Relaxed structures: Li2SrSiO4

One point defect at a time was put into Li2SrSiO4: Si vacancy; Sr vacancy. The perfect cell has 32 atoms. Its lattice was held, and the atoms relaxed.

Li2SrSiO4 (I-42m), relaxed in r2SCAN (VASP):
{"group": "I-42m", "cell": {"a": 5.169, "c": 6.675}, "sites": [["Li", "4d", 0, 0.5, 0.25], ["O", "8i", 0.1832, 0.1832, 0.357], ["Si", "2b", 0, 0, 0.5], ["Sr", "2a", 0, 0, 0]]}

A neutral Si vacancy in Li2SrSiO4 (I-42m), 32-atom cell, spin-polarized, relaxed in r2SCAN (VASP):
{"group": "I-4m2", "cell": {"a": 7.31, "c": 13.349}, "sites": [["Li", "16j", 0.2431, 0.2472, 0.1266], ["O", "8i", 0, 0.1822, 0.0719], ["O", "8i", 0, 0.2133, 0.5905], ["O", "8i", 0, 0.3167, 0.8215], ["O", "8i", 0, 0.3177, 0.3217], ["Si", "2a", 0, 0, 0], ["Si", "2c", 0, 0.5, 0.25], ["Si", "2d", 0, 0.5, 0.75], ["Sr", "4e", 0, 0, 0.2536], ["Sr", "4f", 0, 0.5, 0.005]]}

A neutral Si vacancy in Li2SrSiO4 (I-42m), 32-atom cell, spin-polarized, relaxed in PBEsol (VASP):
{"group": "I-4m2", "cell": {"a": 7.304, "c": 13.274}, "sites": [["Li", "16j", 0.2446, 0.2509, 0.1252], ["O", "8i", 0, 0.1838, 0.0724], ["O", "8i", 0, 0.2167, 0.5923], ["O", "8i", 0, 0.3153, 0.8221], ["O", "8i", 0, 0.3165, 0.3222], ["Si", "2a", 0, 0, 0], ["Si", "2c", 0, 0.5, 0.25], ["Si", "2d", 0, 0.5, 0.75], ["Sr", "4e", 0, 0, 0.2547], ["Sr", "4f", 0, 0.5, 0.0038]]}

A neutral Sr vacancy in Li2SrSiO4 (I-42m), 32-atom cell, spin-polarized, relaxed in r2SCAN (VASP):
{"group": "I-4m2", "cell": {"a": 7.31, "c": 13.349}, "sites": [["Li", "16j", 0.2292, 0.2366, 0.8833], ["O", "8i", 0, 0.1843, 0.8132], ["O", "8i", 0, 0.1849, 0.3265], ["O", "8i", 0, 0.3182, 0.5718], ["O", "8i", 0, 0.3229, 0.0738], ["Si", "4e", 0, 0, 0.2559], ["Si", "4f", 0, 0.5, 0.5012], ["Sr", "2b", 0, 0, 0.5], ["Sr", "2c", 0, 0.5, 0.25], ["Sr", "2d", 0, 0.5, 0.75]]}

A neutral Sr vacancy in Li2SrSiO4 (I-42m), 32-atom cell, spin-polarized, relaxed in PBEsol (VASP):
{"group": "I-4m2", "cell": {"a": 7.304, "c": 13.274}, "sites": [["Li", "16j", 0.2257, 0.235, 0.8851], ["O", "8i", 0, 0.186, 0.8122], ["O", "8i", 0, 0.1861, 0.328], ["O", "8i", 0, 0.3174, 0.5714], ["O", "8i", 0, 0.3191, 0.0745], ["Si", "4e", 0, 0, 0.2569], ["Si", "4f", 0, 0.5, 0.0012], ["Sr", "2b", 0, 0, 0.5], ["Sr", "2c", 0, 0.5, 0.25], ["Sr", "2d", 0, 0.5, 0.75]]}
